Crystal record: Li2TlCl3 (Immm)

The starting structure is a calculated one, made by putting other elements into a structure from the Materials Project or the Crystallography Open Database and relaxing it with the learned potential PET-OMat.

Method
Our DFT code relaxed the cell in HSE06, with our DFT code's soft PAW datasets, plane waves to 420 eV, Gaussian smearing of 0.02 eV. A copy was also relaxed with r2SCAN (our DFT code), r2SCAN+SOC (our DFT code) and the machine-learned potential PET-MAD-S 1.6.

Computing times, on virtual CPUs of a shared AMD EPYC server
Method | k-points | One run
HSE06 (our DFT code) | 6×6×6 | 54 s on 2 CPUs
r2SCAN (our DFT code) | 6×6×6 | 31 s on 1 CPU
r2SCAN+SOC (our DFT code) | 6×6×6 | 44 s on 1 CPU
r2SCAN0 (VASP) | 3×3×3 | not given
HSE06+BSE (VASP) | 7×7×7 | not given
PET-MAD-S 1.6 | n/a | under 1 s on 1 CPU
One run is the wall time to compute the 6-atom cell from scratch, at fixed geometry with those k-points, plus any analysis of its bands, orbitals and charges, which differs between methods. The time of a method with +BSE in its name includes its semilocal bands and screening, but not the run whose gap it borrows.

Structure
The crystal is orthorhombic, Immm (No. 71), with a = 4.158 Å, b = 5.237 Å, c = 12.599 Å. Its sites are Li 4i (0, 0, 0.3089); Cl 2c (0, 0, 1/2), 4j (1/2, 0, 0.2095); Tl 2a (0, 0, 0).

Stability
At 0 K, HSE06 finds no imaginary vibration at the zone centre, though BEEF-vdW in the program VASP finds almost no stiffness against one strain.

Properties
Property | Method and value
Band gap (eV) | HSE06 gives 4.72, r2SCAN gives 4.21, r2SCAN+SOC gives 3.74
Formation energy (eV/atom) | HSE06 gives −1.646, r2SCAN gives −1.764, r2SCAN+SOC gives −1.733, PET-MAD-S 1.6 gives −1.777
Volume per atom (Å³) | HSE06 gives 22.86, r2SCAN gives 22.47, r2SCAN+SOC gives 22.41, PET-MAD-S 1.6 gives 22.53
Bulk modulus (GPa) | PET-MAD-S 1.6 gives 28
Harmonic-mean electron mass (m_e) | r2SCAN gives 0.558, r2SCAN+SOC gives 0.660
Harmonic-mean hole mass (m_e) | r2SCAN gives 0.86, r2SCAN+SOC gives 0.84
Shear modulus (GPa) | PET-MAD-S 1.6 gives 13

In HSE06 the gap is indirect. Excitons were added by the Bethe-Salpeter equation (HSE06+BSE, in VASP), on r2SCAN bands moved rigidly to the gap of HSE06. In tests, such excitons' binding energies lay 10 to 90% above those of published calculations. The ions are held still. In a polar crystal their screening weakens the real binding, at times severalfold if it is well under 1 eV. The equation's k-mesh and limited bands can put its refractive index 5% off, or 10% near the absorption edge. HSE06's gap is often 1 to 3 eV too narrow in a wide-gap crystal, and about 1 eV in a thin film, which puts the excitons too low by as much, and an index up to 15% too high. In HSE06+BSE, the lowest direct exciton's binding energy is 0.81 eV, the lowest bright exciton's energy is 4.13 eV and the mean refractive index at 589 nm is 2.06. The binding energy counts from the smallest direct gap, and that exciton is bright.